Relaxed structures: CdZnIn4O8

In CdZnIn4O8, every In atom was replaced by Sc or Ga. Each began in the structure of CdZnIn4O8, and the atoms and the lattice relaxed within its symmetry.

CdZnSc4O8 (F-43m), relaxed in PBEsol (Quantum ESPRESSO):
{"group": "F-43m", "cell": {"a": 8.832}, "sites": [["Cd", "4c", 0.25, 0.25, 0.25], ["O", "16e", 0.1093, 0.1093, 0.1093], ["O", "16e", 0.1339, 0.1339, 0.6339], ["Sc", "16e", 0.1249, 0.1249, 0.8751], ["Zn", "4b", 0, 0, 0.5]]}

CdZnGa4O8 (F-43m), held on the lattice of CdZnIn4O8, relaxed in PBEsol (Quantum ESPRESSO):
{"group": "F-43m", "cell": {"a": 9.049}, "sites": [["Cd", "4c", 0.25, 0.25, 0.25], ["Ga", "16e", 0.1242, 0.1242, 0.8758], ["O", "16e", 0.1058, 0.1058, 0.1058], ["O", "16e", 0.1397, 0.1397, 0.6397], ["Zn", "4b", 0, 0, 0.5]]}
